Relaxed structures: Be2H3BO5

Sheets with different numbers of (001) layers were taken from layered Be2H3BO5, stacked as in the bulk. Each sheet stands free in vacuum, and its atoms and in-plane lattice relaxed.

Be2H3BO5 (P1), relaxed in r2SCAN+D3(BJ):
11
Lattice="4.4118 -0.001 -0.0003 -2.2006 3.8395 -0.0394 -0.0969 -0.1507 5.2434" pbc="T T T"
Be 2.207 3.802 -0.025
O 1.511 0.071 0.543
B 2.195 1.255 0.515
O 3.561 1.253 0.483
O 1.515 2.442 0.518
Be -0.02 2.536 1.071
O -0.066 2.57 2.671
H -0.051 1.677 3.049
H -1.413 3.189 3.18
H 1.326 3.204 3.166
O 2.158 3.62 3.568

Be2H3BO5 (P1), relaxed in rVV10:
11
Lattice="4.4524 -0.0013 0.0038 -2.2211 3.8738 -0.0368 -0.093 -0.1449 5.3247" pbc="T T T"
Be 2.228 3.834 -0.014
O 1.526 0.068 0.548
B 2.216 1.262 0.526
O 3.595 1.26 0.502
O 1.53 2.46 0.526
Be -0.019 2.556 1.09
O -0.061 2.595 2.705
H -0.048 1.69 3.09
H -1.428 3.233 3.238
H 1.339 3.246 3.227
O 2.179 3.67 3.638

A sheet of Be2H3BO5 (P1), 1 layer, relaxed in r2SCAN+D3(BJ):
11
Lattice="4.3356 0.148 0 -2.0215 3.7309 0 0 0 18.1726" pbc="T T F"
H 0.829 3.024 6.712
O 0.011 3.141 7.196
Be -0.365 2.179 8.253
O 2.472 2.317 8.797
O 0.472 1.061 9.017
B 1.844 1.14 9.153
Be 2.015 3.646 9.603
O 2.503 0.164 9.852
H -0.617 3.405 10.834
O -1.567 3.234 11.169
H 0.235 0.246 11.739

A sheet of Be2H3BO5 (P1), 1 layer, relaxed in rVV10:
11
Lattice="4.3744 0.1616 0 -2.0297 3.7857 0 0 0 18.1726" pbc="T T F"
H 0.815 3.015 6.644
O -0.007 3.134 7.14
Be -0.37 2.199 8.23
O 2.5 2.378 8.807
O 0.487 1.091 9.019
B 1.867 1.19 9.169
Be 2.05 3.73 9.602
O 2.54 0.199 9.854
H -0.601 3.471 10.875
O -1.561 3.296 11.2
H 0.241 0.254 11.784

A sheet of Be2H3BO5 (P1), 2 layers, relaxed in r2SCAN+D3(BJ):
22
Lattice="4.4392 -0.0035 0 -2.206 3.8439 0 0 0 23.4952" pbc="T T F"
H 0.428 2.507 6.41
O -0.335 2.375 6.977
Be -0.189 2.367 8.498
O 0.671 1.088 9.13
B 2.039 1.079 9.117
O 2.733 2.258 9.17
O 0.509 3.732 9.161
Be 2.052 3.643 9.525
O 2.082 3.649 11.306
H -0.144 0.749 11.625
H -1.532 3.192 11.625
H 0.523 2.755 11.757
O -0.223 2.345 12.233
Be -0.118 2.316 13.758
O 0.734 1.02 14.38
B 2.103 1.016 14.39
O 2.799 2.195 14.432
O 0.576 3.671 14.443
Be 2.117 3.579 14.78
O 2.183 3.549 16.59
H -1.396 3.215 16.892
H -0.141 0.586 16.999

A sheet of Be2H3BO5 (P1), 2 layers, relaxed in rVV10:
22
Lattice="4.4757 -0.0039 0 -2.2245 3.8766 0 0 0 23.4952" pbc="T T F"
H 0.465 2.546 6.331
O -0.307 2.385 6.896
Be -0.17 2.394 8.434
O 0.693 1.105 9.076
B 2.073 1.098 9.059
O 2.771 2.289 9.101
O 0.533 3.774 9.092
Be 2.085 3.681 9.475
O 2.103 3.676 11.276
H -0.146 0.75 11.621
H -1.546 3.21 11.618
H 0.543 2.777 11.785
O -0.219 2.356 12.252
Be -0.131 2.334 13.796
O 0.726 1.029 14.432
B 2.107 1.026 14.435
O 2.807 2.217 14.465
O 0.57 3.705 14.479
Be 2.121 3.609 14.836
O 2.168 3.566 16.665
H -1.444 3.228 16.992
H -0.19 0.579 17.081

A sheet of Be2H3BO5 (P1), 3 layers, relaxed in rVV10:
33
Lattice="4.4699 -0.0032 0 -2.2209 3.8704 0 0 0 28.8178" pbc="T T F"
H 0.498 2.645 6.34
O -0.255 2.34 6.873
Be -0.164 2.392 8.433
B 2.07 1.104 9.036
O 0.534 3.775 9.05
O 0.69 1.11 9.07
O 2.768 2.294 9.059
Be 2.081 3.677 9.494
O 2.076 3.646 11.24
H -0.196 0.719 11.621
H -1.584 3.161 11.613
H 0.482 2.723 11.776
O -0.291 2.298 12.215
Be -0.224 2.28 13.784
O 0.63 0.981 14.405
B 2.01 0.977 14.402
O 2.706 2.168 14.413
O 0.475 3.649 14.44
Be 2.026 3.554 14.861
O 2.052 3.527 16.602
H -0.218 0.6 16.983
H -1.605 3.042 16.97
H 0.457 2.605 17.133
O -0.314 2.177 17.573
Be -0.235 2.162 19.142
O 0.618 0.859 19.756
B 1.998 0.858 19.762
O 2.697 2.05 19.782
O 0.468 3.533 19.787
Be 2.013 3.437 20.203
O 2.033 3.378 21.979
H -1.639 2.95 22.371
H 4.148 0.367 22.454
